Cu4SnPb7 (P-43m)

Cu4SnPb7 was built from CuSn2 (R-3m) by replacing 87.5% of the Sn by Pb in an ordered pattern.

The geometry is from r2SCAN (500 eV cutoff) under symmetry constraints. Values from the hybrid HISS, PBEsol and the machine-learned potential PET-OMat-S follow a separate relaxation.

Computing times, on virtual CPUs of a shared AMD EPYC server
Method | k-points | One run
r2SCAN | 5×5×5 | 72 s on 1 CPU
PBEsol | 5×5×5 | 40 s on 1 CPU
r2SCAN+SOC | 5×5×5 | 97 s on 2 CPUs
HISS | 5×5×5 | 2.5 min on 8 CPUs
PET-OMat-S | n/a | 1.1 s on 1 CPU
One run is the wall time to compute the 12-atom cell from scratch, at fixed geometry with those k-points, plus any analysis of its bands, orbitals and charges, which differs between methods.

r2SCAN: This metal's shear constants change too much with the k-mesh or smearing to give. HISS tends to make a metal's bands too wide and its moments too large, so a GGA is often nearer to measurement. HISS is a doubly range-separated hybrid on PBE, with exact exchange only at middle range. The density of states is a broadened average over interpolated bands, and can be 20% or more from the value at the Fermi level itself.

The crystal is cubic (P-43m). Its primitive cell in POSCAR format:
Cu4SnPb7
1.0
-4.7191 -2.7246 3.8531
-4.7191 2.7246 -3.8531
0 -5.4491 -3.8531
Cu Pb Sn
4 7 1
Direct
0.0081 0.9919 0.0081
0.0081 0.5081 0.4919
0.4919 0.9919 0.4919
0.4919 0.5081 0.0081
0.25 0.75 0.75
0.25 0.25 0.25
0.75 0.75 0.25
0.75 0.25 0.75
0.75 0.25 0.25
0.75 0.75 0.75
0.25 0.25 0.75
0.25 0.75 0.25

At 0 K, PBEsol finds no imaginary vibration at the zone centre. In r2SCAN it is unstable against its elements.

Property | r2SCAN | HISS | PBEsol | PET-OMat-S
Formation energy (eV/atom) | 0.156 | n/a | 0.164 | 0.143
Volume per atom (Å³) | 24.77 | 24.81 | 24.17 | 25.54
Bulk modulus (GPa) | 57 | n/a | 60 | 44
Density of states within 0.4 eV of E_F (states/eV per atom) | 0.57 | 0.52 | 0.58 | n/a

It has no band gap in r2SCAN. It has none in HISS either. With 7×7×7 k-points in place of 5×5×5, r2SCAN gives a density of states within 0.4 eV of E_F of 0.47 states/eV per atom.